Relaxed structures: Ti4Rh4AsP3

In Ti4Rh4AsP3, every P atom was replaced by Sb or Bi. Each began in the structure of Ti4Rh4AsP3, and the atoms and the lattice relaxed within its symmetry.

Ti4Rh4AsP3 (P-43m), relaxed in PBEsol (GPAW):
{"group": "P-43m", "cell": {"a": 5.738}, "sites": [["As", "1a", 0, 0, 0], ["P", "3c", 0, 0.5, 0.5], ["Rh", "4e", 0.2534, 0.2534, 0.7466], ["Ti", "1b", 0.5, 0.5, 0.5], ["Ti", "3d", 0, 0, 0.5]]}

Ti4Rh4AsP3 (P-43m), relaxed in LDA (VASP):
{"group": "P-43m", "cell": {"a": 5.693}, "sites": [["As", "1a", 0, 0, 0], ["P", "3c", 0, 0.5, 0.5], ["Rh", "4e", 0.2535, 0.2535, 0.7465], ["Ti", "1b", 0.5, 0.5, 0.5], ["Ti", "3d", 0, 0, 0.5]]}

Ti4Rh4AsP3 (P-43m), relaxed in SOGGA (VASP):
{"group": "P-43m", "cell": {"a": 5.707}, "sites": [["As", "1a", 0, 0, 0], ["P", "3c", 0, 0.5, 0.5], ["Rh", "4e", 0.2536, 0.2536, 0.7464], ["Ti", "1b", 0.5, 0.5, 0.5], ["Ti", "3d", 0, 0, 0.5]]}

Ti4Rh4AsP3 (P-43m), relaxed in revTPSS (VASP):
{"group": "P-43m", "cell": {"a": 5.741}, "sites": [["As", "1a", 0, 0, 0], ["P", "3c", 0, 0.5, 0.5], ["Rh", "4e", 0.2533, 0.2533, 0.7467], ["Ti", "1b", 0.5, 0.5, 0.5], ["Ti", "3d", 0, 0, 0.5]]}

Ti4Rh4Sb3As (P-43m), relaxed in PBEsol (GPAW):
{"group": "P-43m", "cell": {"a": 6.014}, "sites": [["As", "1a", 0, 0, 0], ["Rh", "4e", 0.2448, 0.2448, 0.7552], ["Sb", "3c", 0, 0.5, 0.5], ["Ti", "1b", 0.5, 0.5, 0.5], ["Ti", "3d", 0, 0, 0.5]]}

Ti4Rh4Sb3As (P-43m), relaxed in r2SCAN (VASP):
{"group": "P-43m", "cell": {"a": 6.049}, "sites": [["As", "1a", 0, 0, 0], ["Rh", "4e", 0.245, 0.245, 0.755], ["Sb", "3c", 0, 0.5, 0.5], ["Ti", "1b", 0.5, 0.5, 0.5], ["Ti", "3d", 0, 0, 0.5]]}

Ti4Rh4Sb3As (P-43m), relaxed in LDA (VASP):
{"group": "P-43m", "cell": {"a": 5.973}, "sites": [["As", "1a", 0, 0, 0], ["Rh", "4e", 0.2445, 0.2445, 0.7555], ["Sb", "3c", 0, 0.5, 0.5], ["Ti", "1b", 0.5, 0.5, 0.5], ["Ti", "3d", 0, 0, 0.5]]}

Ti4Rh4Sb3As (P-43m), relaxed in SOGGA (VASP):
{"group": "P-43m", "cell": {"a": 5.991}, "sites": [["As", "1a", 0, 0, 0], ["Rh", "4e", 0.2446, 0.2446, 0.7554], ["Sb", "3c", 0, 0.5, 0.5], ["Ti", "1b", 0.5, 0.5, 0.5], ["Ti", "3d", 0, 0, 0.5]]}

Ti4Rh4Bi3As (P-43m), relaxed in PBEsol (GPAW):
{"group": "P-43m", "cell": {"a": 6.11}, "sites": [["As", "1a", 0, 0, 0], ["Bi", "3c", 0, 0.5, 0.5], ["Rh", "4e", 0.2399, 0.2399, 0.7601], ["Ti", "1b", 0.5, 0.5, 0.5], ["Ti", "3d", 0, 0, 0.5]]}

Ti4Rh4Bi3As (P-43m), relaxed in r2SCAN (VASP):
{"group": "P-43m", "cell": {"a": 6.145}, "sites": [["As", "1a", 0, 0, 0], ["Bi", "3c", 0, 0.5, 0.5], ["Rh", "4e", 0.2399, 0.2399, 0.7601], ["Ti", "1b", 0.5, 0.5, 0.5], ["Ti", "3d", 0, 0, 0.5]]}

Ti4Rh4Bi3As (P-43m), relaxed in LDA (VASP):
{"group": "P-43m", "cell": {"a": 6.066}, "sites": [["As", "1a", 0, 0, 0], ["Bi", "3c", 0, 0.5, 0.5], ["Rh", "4e", 0.2397, 0.2397, 0.7603], ["Ti", "1b", 0.5, 0.5, 0.5], ["Ti", "3d", 0, 0, 0.5]]}

Ti4Rh4Bi3As (P-43m), relaxed in SOGGA (VASP):
{"group": "P-43m", "cell": {"a": 6.084}, "sites": [["As", "1a", 0, 0, 0], ["Bi", "3c", 0, 0.5, 0.5], ["Rh", "4e", 0.2397, 0.2397, 0.7603], ["Ti", "1b", 0.5, 0.5, 0.5], ["Ti", "3d", 0, 0, 0.5]]}

Ti4Rh4Bi3As (P-43m), relaxed in revTPSS (VASP):
{"group": "P-43m", "cell": {"a": 6.111}, "sites": [["As", "1a", 0, 0, 0], ["Bi", "3c", 0, 0.5, 0.5], ["Rh", "4e", 0.2403, 0.2403, 0.7597], ["Ti", "1b", 0.5, 0.5, 0.5], ["Ti", "3d", 0, 0, 0.5]]}
